Cs2OsZnC6N6 (Fm-3m)

The starting structure is a calculated one from the Materials Cloud three-dimensional crystals database, as copied in the data set Massive Atomic Diversity.

Method
VASP relaxed the cell in r2SCAN, with PBE PAW potentials (C, N, Zn, Cs_sv, Os), a 520 eV cutoff, Gaussian smearing of 0.02 eV. A copy was also relaxed with the hybrid HSE06 (VASP) and PBEsol (GPAW).

Computing times, on virtual CPUs of a shared Intel Xeon server
Method | k-points | One run
r2SCAN (VASP) | 5×5×5 | not given
PBEsol (GPAW) | 5×5×5 | 5.8 min on 6 CPUs
TASK (VASP) | 5×5×5 | not given
MS2 (GPAW) | 5×5×5 | 62 min on 8 CPUs
HSE06 (VASP) | 2×2×2 | not given
DD-r2SCANH (VASP) | 3×3×3 | not given
One run is the wall time to compute the 16-atom cell from scratch, at fixed geometry with those k-points, plus any analysis of its bands, orbitals and charges, which differs between methods. One run of DD-r2SCANH (VASP) leaves out the run for its permittivity. Semilocal runs correct the energies, forces and stresses of HSE06 (VASP) for a coarse k-mesh, and a single run's time leaves them out.

Spin-orbit coupling is left out of the properties listed below, though the crystal holds Os. The formation energy's elemental references include diamond-cubic C. Optical values are for the mean permittivity over polarisations, from direct transitions, broadened by 0.1 eV or more, and lack excitons, local fields and phonons. They have a k-mesh of their own (8×8×8), which can leave them a few per cent off. For HSE06 they come from its own bands, often on a coarser mesh. The onset of absorption is not the band gap. In tests on known crystals, it was typically 23% too low in PBEsol and 8% too low in r2SCAN, but 9% too high with the hybrid HSE06. The HSE06 k-mesh is coarse, which can put its gap about 0.05 eV off.

Structure
The crystal is cubic (Fm-3m). Its primitive cell in POSCAR format:
Cs2OsZnC6N6
1.0
0 5.3126 5.3126
5.3126 0 5.3126
5.3126 5.3126 0
C N Zn Cs Os
6 6 1 2 1
Direct
0.69 0.31 0.31
0.31 0.69 0.69
0.31 0.69 0.31
0.69 0.31 0.69
0.31 0.31 0.69
0.69 0.69 0.31
0.8003 0.1997 0.1997
0.1997 0.8003 0.8003
0.1997 0.8003 0.1997
0.8003 0.1997 0.8003
0.1997 0.1997 0.8003
0.8003 0.8003 0.1997
0 0 0
0.25 0.25 0.25
0.75 0.75 0.75
0.5 0.5 0.5

Properties
Property | r2SCAN | HSE06 | PBEsol
Band gap (eV) | 4.69 | 5.43 | 4.32
Formation energy (eV/atom) | −0.315 | −0.234 | −0.158
Volume per atom (Å³) | 18.74 | 18.97 | 18.44
Onset of strong absorption (10 per μm), in eV | 4.79 | 5.73 | 4.43

In r2SCAN the gap is indirect; the valence edge is mainly Os d and N p; the conduction edge is mainly C p and N p. The hybrid DD-r2SCANH in the program VASP disagrees on the band gap, giving 6.87 eV.

Stability
At 0 K, local-orbital PBEsol in the program SIESTA finds it unstable, with imaginary vibration at the zone centre (down to 55i cm⁻¹).